Computed properties of Ba3CaS4 (P4/mmm)

Ba3CaS4 was derived from Ba3CaSe4 (Pmm2) by replacing Se by S.

HSE06: hybrid DFT (VASP), gave the structure
r2SCAN: meta-GGA DFT (VASP), relaxed for itself
RPA@r2SCAN: random-phase approximation (VASP), at the HSE06 geometry

Computing times, on virtual CPUs of a shared Intel Xeon server
Method | k-points | One run
HSE06 (VASP) | 3×1×3 | not given
r2SCAN (VASP) | 5×2×5 | not given
TASK (GPAW) | 5×2×5 | 5.6 min on 2 CPUs
HSEsol (VASP) | 3×1×3 | not given
RPA@r2SCAN (VASP) | n/a | not given
One run is the wall time to compute the 8-atom cell from scratch, at fixed geometry with those k-points, plus any analysis of its bands, orbitals and charges, which differs between methods. Semilocal runs correct the energies, forces and stresses of HSE06 (VASP) for a coarse k-mesh, and a single run's time leaves them out. The RPA's time for a cell covers about twenty starts of its program, on the primitive cell and several k-meshes, which count as one run.

The formation energy's elemental references include the S8 molecule. The RPA's numerical error is about 5 meV per atom in a crystal with a clear gap and 15 in one without, or at times three times that, so it doesn't resolve smaller differences. The HSE06 k-mesh is coarse, which can put its gap about 0.1 eV off.

The crystal is tetragonal (P4/mmm). Its primitive cell in fractional coordinates:
a, b, c = 4.441, 12.465, 4.441 Å; α, β, γ = 90°, 90°, 90°
Ca 0 0.5 0.997
S 0.5 0 0.497
S 0.5 0.5 0.497
S 0 0.265 0.997
S 0 0.735 0.997
Ba 0 0 0.997
Ba 0.5 0.2579 0.497
Ba 0.5 0.7421 0.497

Ba has 6 S at 3.02 to 3.30 Å; Ca has 6 S at 2.93 to 3.14 Å.

Property | HSE06 | r2SCAN | RPA@r2SCAN
Band gap (eV) | 3.07 | 2.49 | n/a
Formation energy (eV/atom) | −2.238 | −2.372 | −2.445
Volume per atom (Å³) | 30.73 | 30.95 | n/a
Bulk modulus (GPa) | 46 | 47 | n/a
Harmonic-mean electron mass (m_e) | n/a | 0.463 | n/a
Shear modulus (GPa) | 28 | 28 | n/a

In HSE06 the gap is direct; the valence edge is mainly S p; the conduction edge is mainly Ba d.

At 0 K, PBEsol in the program VASP finds no imaginary vibration at the zone centre, though the machine-learned potential PET-OMat-S finds it unstable, with imaginary vibration at the zone centre (down to 33i cm⁻¹).